Relaxed structures: Cd3Hg2STe4

In Cd3Hg2STe4, one Hg atom in 8 (next to 4 Te) was replaced by Al or In. All runs used one cell of 40 atoms, in which the atoms and the lattice relaxed.

Cd3Hg2STe4 (R3m), relaxed in SG4 (VASP):
{"group": "R3m", "cell": {"a": 4.509, "c": 55.195}, "sites": [["Cd", "3a", 0, 0, 0.3976], ["Cd", "3a", 0, 0, 0.6051], ["Cd", "3a", 0, 0, 0.8], ["Hg", "3a", 0, 0, 0.2022], ["Hg", "3a", 0, 0, 0.9951], ["S", "3a", 0, 0, 0.9488], ["Te", "3a", 0, 0, 0.1514], ["Te", "3a", 0, 0, 0.3468], ["Te", "3a", 0, 0, 0.5539], ["Te", "3a", 0, 0, 0.7491]]}

Al substituting for Hg (next to 4 Te) in Cd3Hg2STe4 (R3m), 1 in 8, relaxed in r2SCAN (our DFT code):
{"group": "R3m", "cell": {"a": 9.103, "c": 55.461}, "sites": [["Al", "3a", 0, 0, 0.2032], ["Cd", "3a", 0, 0, 0.399], ["Cd", "3a", 0, 0, 0.6071], ["Cd", "3a", 0, 0, 0.7983], ["Cd", "9b", 0.0004, 0.5002, 0.8007], ["Cd", "9b", 0.168, 0.336, 0.7301], ["Cd", "9b", 0.169, 0.338, 0.939], ["Hg", "3a", 0, 0, 0.9929], ["Hg", "9b", 0.0019, 0.5009, 0.9959], ["Hg", "9b", 0.0068, 0.5034, 0.202], ["S", "3a", 0, 0, 0.9462], ["S", "9b", 0.0011, 0.5005, 0.9489], ["Te", "3a", 0, 0, 0.155], ["Te", "3a", 0, 0, 0.3479], ["Te", "3a", 0, 0, 0.555], ["Te", "3a", 0, 0, 0.7476], ["Te", "9b", 0.0034, 0.5017, 0.7498], ["Te", "9b", 0.1683, 0.3365, 0.4843], ["Te", "9b", 0.1685, 0.337, 0.6793], ["Te", "9b", 0.1747, 0.3495, 0.8859]]}

Al substituting for Hg (next to 4 Te) in Cd3Hg2STe4 (R3m), 1 in 8, relaxed in PBEsol (our DFT code):
{"group": "R3m", "cell": {"a": 9.01, "c": 54.97}, "sites": [["Al", "3a", 0, 0, 0.2032], ["Cd", "3a", 0, 0, 0.3989], ["Cd", "3a", 0, 0, 0.607], ["Cd", "3a", 0, 0, 0.7983], ["Cd", "9b", 0.0004, 0.5002, 0.8006], ["Cd", "9b", 0.168, 0.3359, 0.7302], ["Cd", "9b", 0.1688, 0.3375, 0.939], ["Hg", "3a", 0, 0, 0.993], ["Hg", "9b", 0.0018, 0.5009, 0.9957], ["Hg", "9b", 0.0063, 0.5032, 0.2019], ["S", "3a", 0, 0, 0.9464], ["S", "9b", 0.0009, 0.5005, 0.9489], ["Te", "3a", 0, 0, 0.1547], ["Te", "3a", 0, 0, 0.3479], ["Te", "3a", 0, 0, 0.555], ["Te", "3a", 0, 0, 0.7477], ["Te", "9b", 0.0032, 0.5016, 0.7497], ["Te", "9b", 0.1682, 0.3365, 0.4844], ["Te", "9b", 0.1684, 0.3367, 0.6795], ["Te", "9b", 0.1735, 0.347, 0.8861]]}

Al substituting for Hg (next to 4 Te) in Cd3Hg2STe4 (R3m), 1 in 8, relaxed in SG4 (VASP):
{"group": "R3m", "cell": {"a": 9.018, "c": 54.965}, "sites": [["Al", "3a", 0, 0, 0.7967], ["Cd", "3a", 0, 0, 0.2019], ["Cd", "3a", 0, 0, 0.3928], ["Cd", "3a", 0, 0, 0.601], ["Cd", "9b", 0.0029, 0.5015, 0.6032], ["Cd", "9b", 0.0043, 0.5022, 0.3943], ["Cd", "9b", 0.1669, 0.3339, 0.5326], ["Hg", "3a", 0, 0, 0.0071], ["Hg", "9b", 0.1677, 0.3353, 0.3376], ["Hg", "9b", 0.1699, 0.3399, 0.1314], ["S", "3a", 0, 0, 0.0538], ["S", "9b", 0.1671, 0.3343, 0.3845], ["Te", "3a", 0, 0, 0.2525], ["Te", "3a", 0, 0, 0.4449], ["Te", "3a", 0, 0, 0.6521], ["Te", "3a", 0, 0, 0.8452], ["Te", "9b", 0.0035, 0.5018, 0.8489], ["Te", "9b", 0.0036, 0.5018, 0.654], ["Te", "9b", 0.014, 0.507, 0.4473], ["Te", "9b", 0.1684, 0.3367, 0.5835]]}

Al substituting for Hg (next to 4 Te) in Cd3Hg2STe4 (R3m), 1 in 8, relaxed in HSE06 (our DFT code):
{"group": "R3m", "cell": {"a": 9.09, "c": 55.718}, "sites": [["Al", "3a", 0, 0, 0.203], ["Cd", "3a", 0, 0, 0.3989], ["Cd", "3a", 0, 0, 0.6066], ["Cd", "3a", 0, 0, 0.7984], ["Cd", "9b", 0, 0.5, 0.8006], ["Cd", "9b", 0.1678, 0.3355, 0.7303], ["Cd", "9b", 0.1689, 0.3378, 0.9387], ["Hg", "3a", 0, 0, 0.9933], ["Hg", "9b", 0.0018, 0.5009, 0.9956], ["Hg", "9b", 0.0066, 0.5033, 0.2018], ["S", "3a", 0, 0, 0.9471], ["S", "9b", 0.0011, 0.5006, 0.9493], ["Te", "3a", 0, 0, 0.1549], ["Te", "3a", 0, 0, 0.3479], ["Te", "3a", 0, 0, 0.5547], ["Te", "3a", 0, 0, 0.7479], ["Te", "9b", 0.0032, 0.5016, 0.7498], ["Te", "9b", 0.1681, 0.3362, 0.6797], ["Te", "9b", 0.1681, 0.3362, 0.4844], ["Te", "9b", 0.1745, 0.349, 0.8857]]}

In substituting for Hg (next to 4 Te) in Cd3Hg2STe4 (R3m), 1 in 8, relaxed in r2SCAN (our DFT code):
{"group": "R3m", "cell": {"a": 9.127, "c": 55.736}, "sites": [["Cd", "3a", 0, 0, 0.3978], ["Cd", "3a", 0, 0, 0.607], ["Cd", "3a", 0, 0, 0.7989], ["Cd", "9b", 0.1669, 0.3338, 0.7303], ["Cd", "9b", 0.1675, 0.335, 0.9399], ["Cd", "9b", 0.1676, 0.3351, 0.1329], ["Hg", "3a", 0, 0, 0.9947], ["Hg", "9b", 0.0009, 0.5004, 0.9956], ["Hg", "9b", 0.0083, 0.5042, 0.2015], ["In", "3a", 0, 0, 0.2034], ["S", "3a", 0, 0, 0.9481], ["S", "9b", 0.0007, 0.5004, 0.9489], ["Te", "3a", 0, 0, 0.152], ["Te", "3a", 0, 0, 0.347], ["Te", "3a", 0, 0, 0.5549], ["Te", "3a", 0, 0, 0.7483], ["Te", "9b", 0.0015, 0.5008, 0.749], ["Te", "9b", 0.0033, 0.5016, 0.5539], ["Te", "9b", 0.1671, 0.3343, 0.6797], ["Te", "9b", 0.1673, 0.3346, 0.4842]]}

In substituting for Hg (next to 4 Te) in Cd3Hg2STe4 (R3m), 1 in 8, relaxed in PBEsol (our DFT code):
{"group": "R3m", "cell": {"a": 9.035, "c": 55.203}, "sites": [["Cd", "3a", 0, 0, 0.3978], ["Cd", "3a", 0, 0, 0.6069], ["Cd", "3a", 0, 0, 0.799], ["Cd", "9b", 0.1668, 0.3337, 0.7304], ["Cd", "9b", 0.1674, 0.3348, 0.9398], ["Cd", "9b", 0.1675, 0.3349, 0.1329], ["Hg", "3a", 0, 0, 0.9948], ["Hg", "9b", 0.0009, 0.5004, 0.9955], ["Hg", "9b", 0.0079, 0.504, 0.2014], ["In", "3a", 0, 0, 0.2035], ["S", "3a", 0, 0, 0.9482], ["S", "9b", 0.0007, 0.5004, 0.9489], ["Te", "3a", 0, 0, 0.1518], ["Te", "3a", 0, 0, 0.3471], ["Te", "3a", 0, 0, 0.5549], ["Te", "3a", 0, 0, 0.7484], ["Te", "9b", 0.0014, 0.5007, 0.749], ["Te", "9b", 0.0056, 0.5028, 0.5541], ["Te", "9b", 0.167, 0.3341, 0.6798], ["Te", "9b", 0.1672, 0.3345, 0.4842]]}

In substituting for Hg (next to 4 Te) in Cd3Hg2STe4 (R3m), 1 in 8, relaxed in SG4 (VASP):
{"group": "R3m", "cell": {"a": 9.041, "c": 55.222}, "sites": [["Cd", "3a", 0, 0, 0.3978], ["Cd", "3a", 0, 0, 0.6071], ["Cd", "3a", 0, 0, 0.799], ["Cd", "9b", 0.1668, 0.3337, 0.7303], ["Cd", "9b", 0.1673, 0.3346, 0.1329], ["Cd", "9b", 0.1674, 0.3348, 0.9399], ["Hg", "3a", 0, 0, 0.9947], ["Hg", "9b", 0.001, 0.5005, 0.9955], ["Hg", "9b", 0.0083, 0.5041, 0.2014], ["In", "3a", 0, 0, 0.2037], ["S", "3a", 0, 0, 0.9481], ["S", "9b", 0.0008, 0.5004, 0.9488], ["Te", "3a", 0, 0, 0.152], ["Te", "3a", 0, 0, 0.347], ["Te", "3a", 0, 0, 0.555], ["Te", "3a", 0, 0, 0.7484], ["Te", "9b", 0.0015, 0.5008, 0.7489], ["Te", "9b", 0.0058, 0.5029, 0.5541], ["Te", "9b", 0.167, 0.3341, 0.6797], ["Te", "9b", 0.1672, 0.3344, 0.4842]]}

In substituting for Hg (next to 4 Te) in Cd3Hg2STe4 (R3m), 1 in 8, relaxed in HSE06 (our DFT code):
{"group": "R3m", "cell": {"a": 9.121, "c": 55.911}, "sites": [["Cd", "3a", 0, 0, 0.2008], ["Cd", "3a", 0, 0, 0.3938], ["Cd", "3a", 0, 0, 0.6023], ["Cd", "9b", 0.0001, 0.5001, 0.6028], ["Cd", "9b", 0.0009, 0.5004, 0.3938], ["Cd", "9b", 0.0026, 0.5013, 0.2004], ["Hg", "3a", 0, 0, 0.0049], ["Hg", "9b", 0.167, 0.334, 0.3379], ["Hg", "9b", 0.17, 0.3401, 0.1318], ["In", "3a", 0, 0, 0.797], ["S", "3a", 0, 0, 0.0511], ["S", "9b", 0.1669, 0.3338, 0.3841], ["Te", "3a", 0, 0, 0.2514], ["Te", "3a", 0, 0, 0.4457], ["Te", "3a", 0, 0, 0.653], ["Te", "3a", 0, 0, 0.8483], ["Te", "9b", 0.0003, 0.5002, 0.6534], ["Te", "9b", 0.001, 0.5005, 0.849], ["Te", "9b", 0.1672, 0.3344, 0.5843], ["Te", "9b", 0.1679, 0.3358, 0.7797]]}
